Relaxed structures: LuFeGaO4

In LuFeGaO4, a fraction x of the Ga atoms was replaced by Al. Every composition used one cell of 14 atoms with 2 of these sites, and the atoms and the lattice relaxed.

LuFeGaO4 (Cm), spin-polarized, relaxed in PBE (VASP):
{"group": "Cm", "cell": {"a": 5.927, "b": 3.421, "c": 8.743, "beta": 103.04}, "sites": [["Fe", "2a", 0.2817, 0.5, 0.3443], ["Ga", "2a", 0.2133, 0, 0.6396], ["Lu", "2a", 0.4963, 0.5, 0.9894], ["O", "2a", 0.1359, 0, 0.4075], ["O", "2a", 0.2039, 0.5, 0.1124], ["O", "2a", 0.2897, 0, 0.8695], ["O", "2a", 0.3792, 0.5, 0.6373]]}

LuFeAlO4 (Cm), spin-polarized, relaxed in PBE (VASP):
{"group": "Cm", "cell": {"a": 5.797, "b": 3.346, "c": 8.707, "beta": 102.83}, "sites": [["Al", "2a", 0.2866, 0.5, 0.3597], ["Fe", "2a", 0.2184, 0, 0.6552], ["Lu", "2a", 0.0054, 0, 0.0164], ["O", "2a", 0.1196, 0, 0.3588], ["O", "2a", 0.2138, 0.5, 0.1414], ["O", "2a", 0.2965, 0, 0.8896], ["O", "2a", 0.3597, 0.5, 0.579]]}
